Relaxed structures: Ni3Sn

In Ni3Sn, one Sn atom in 8 was replaced by Ge or As. All runs used one cell of 32 atoms, in which the atoms and the lattice relaxed.

Ge substituting for Sn in Ni3Sn (Pm-3m), 1 in 8, relaxed in r2SCAN (VASP):
{"group": "Pm-3m", "cell": {"a": 7.347}, "sites": [["Ge", "1a", 0, 0, 0], ["Ni", "12i", 0, 0.2445, 0.2445], ["Ni", "12j", 0.2491, 0.2491, 0.5], ["Sn", "1b", 0.5, 0.5, 0.5], ["Sn", "3c", 0, 0.5, 0.5], ["Sn", "3d", 0, 0, 0.5]]}

Ge substituting for Sn in Ni3Sn (Pm-3m), 1 in 8, relaxed in PBEsol (VASP):
{"group": "Pm-3m", "cell": {"a": 7.321}, "sites": [["Ge", "1a", 0, 0, 0], ["Ni", "12i", 0, 0.2446, 0.2446], ["Ni", "12j", 0.2491, 0.2491, 0.5], ["Sn", "1b", 0.5, 0.5, 0.5], ["Sn", "3c", 0, 0.5, 0.5], ["Sn", "3d", 0, 0, 0.5]]}

Ge substituting for Sn in Ni3Sn (Pm-3m), 1 in 8, relaxed in TM (VASP):
{"group": "Pm-3m", "cell": {"a": 7.321}, "sites": [["Ge", "1a", 0, 0, 0], ["Ni", "12i", 0, 0.2446, 0.2446], ["Ni", "12j", 0.2491, 0.2491, 0.5], ["Sn", "1b", 0.5, 0.5, 0.5], ["Sn", "3c", 0, 0.5, 0.5], ["Sn", "3d", 0, 0, 0.5]]}

As substituting for Sn in Ni3Sn (Pm-3m), 1 in 8, relaxed in r2SCAN (VASP):
{"group": "Pm-3m", "cell": {"a": 7.35}, "sites": [["As", "1a", 0, 0, 0], ["Ni", "12i", 0, 0.2448, 0.2448], ["Ni", "12j", 0.2489, 0.2489, 0.5], ["Sn", "1b", 0.5, 0.5, 0.5], ["Sn", "3c", 0, 0.5, 0.5], ["Sn", "3d", 0, 0, 0.5]]}

As substituting for Sn in Ni3Sn (Pm-3m), 1 in 8, relaxed in PBEsol (VASP):
{"group": "Pm-3m", "cell": {"a": 7.323}, "sites": [["As", "1a", 0, 0, 0], ["Ni", "12i", 0, 0.2448, 0.2448], ["Ni", "12j", 0.249, 0.249, 0.5], ["Sn", "1b", 0.5, 0.5, 0.5], ["Sn", "3c", 0, 0.5, 0.5], ["Sn", "3d", 0, 0, 0.5]]}

As substituting for Sn in Ni3Sn (Pm-3m), 1 in 8, relaxed in TM (VASP):
{"group": "Pm-3m", "cell": {"a": 7.323}, "sites": [["As", "1a", 0, 0, 0], ["Ni", "12i", 0, 0.2448, 0.2448], ["Ni", "12j", 0.2492, 0.2492, 0.5], ["Sn", "1b", 0.5, 0.5, 0.5], ["Sn", "3c", 0, 0.5, 0.5], ["Sn", "3d", 0, 0, 0.5]]}
